Relaxed structures: PbF2

Biaxial strain was applied to PbF2 in the (001) plane. Positive strain is tensile. The atoms and the rest of the lattice relaxed, so that the only stress is the imposed one.

PbF2 (Pnma), relaxed in vdW-DF-cx (SIESTA):
{"group": "Pnma", "cell": {"a": 6.419, "b": 3.889, "c": 7.688}, "sites": [["F", "4c", 0.0283, 0.75, 0.6621], ["F", "4c", 0.1416, 0.75, 0.0669], ["Pb", "4c", 0.2452, 0.75, 0.3899]]}

PbF2 (Pnma), +1.2% biaxial strain in the (001) plane, relaxed in PBEsol (VASP):
{"group": "Pnma", "cell": {"a": 6.468, "b": 3.903, "c": 7.568}, "sites": [["F", "4c", 0.0204, 0.75, 0.652], ["F", "4c", 0.1405, 0.75, 0.068], ["Pb", "4c", 0.2437, 0.75, 0.3976]]}

PbF2 (Pnma), +1.2% biaxial strain in the (001) plane, relaxed in vdW-DF-cx (SIESTA):
{"group": "Pnma", "cell": {"a": 6.494, "b": 3.936, "c": 7.619}, "sites": [["F", "4c", 0.0241, 0.75, 0.6604], ["F", "4c", 0.1407, 0.75, 0.0678], ["Pb", "4c", 0.2453, 0.75, 0.393]]}

PbF2 (Pnma), +2.4% biaxial strain in the (001) plane, relaxed in PBEsol (VASP):
{"group": "Pnma", "cell": {"a": 6.545, "b": 3.95, "c": 7.491}, "sites": [["F", "4c", 0.0159, 0.75, 0.6509], ["F", "4c", 0.1405, 0.75, 0.0695], ["Pb", "4c", 0.2434, 0.75, 0.4008]]}

PbF2 (Pnma), +2.4% biaxial strain in the (001) plane, relaxed in vdW-DF-cx (SIESTA):
{"group": "Pnma", "cell": {"a": 6.571, "b": 3.983, "c": 7.551}, "sites": [["F", "4c", 0.0205, 0.75, 0.6585], ["F", "4c", 0.1404, 0.75, 0.0689], ["Pb", "4c", 0.2451, 0.75, 0.3964]]}

PbF2 (Pnma), +3.6% biaxial strain in the (001) plane, relaxed in PBEsol (VASP) (doubtful):
{"group": "Pnma", "cell": {"a": 6.622, "b": 3.996, "c": 7.414}, "sites": [["F", "4c", 0.0108, 0.75, 0.6496], ["F", "4c", 0.1409, 0.75, 0.0717], ["Pb", "4c", 0.2429, 0.75, 0.4044]]}

PbF2 (Pnma), +3.6% biaxial strain in the (001) plane, relaxed in vdW-DF-cx (SIESTA):
{"group": "Pnma", "cell": {"a": 6.648, "b": 4.03, "c": 7.469}, "sites": [["F", "4c", 0.0171, 0.75, 0.6576], ["F", "4c", 0.1398, 0.75, 0.0695], ["Pb", "4c", 0.245, 0.75, 0.3993]]}

PbF2 (Pnma), +3.6% biaxial strain in the (001) plane, other dimensions held, relaxed in PBEsol (VASP):
{"group": "Pnma", "cell": {"a": 6.622, "b": 3.996, "c": 7.645}, "sites": [["F", "4c", 0.0073, 0.75, 0.6433], ["F", "4c", 0.1426, 0.75, 0.0745], ["Pb", "4c", 0.2413, 0.75, 0.408]]}

PbF2 (Pnma), +3.6% biaxial strain in the (001) plane, other dimensions held, relaxed in vdW-DF-cx (SIESTA):
{"group": "Pnma", "cell": {"a": 6.648, "b": 4.03, "c": 7.687}, "sites": [["F", "4c", 0.0122, 0.75, 0.6512], ["F", "4c", 0.1416, 0.75, 0.0732], ["Pb", "4c", 0.2431, 0.75, 0.4028]]}
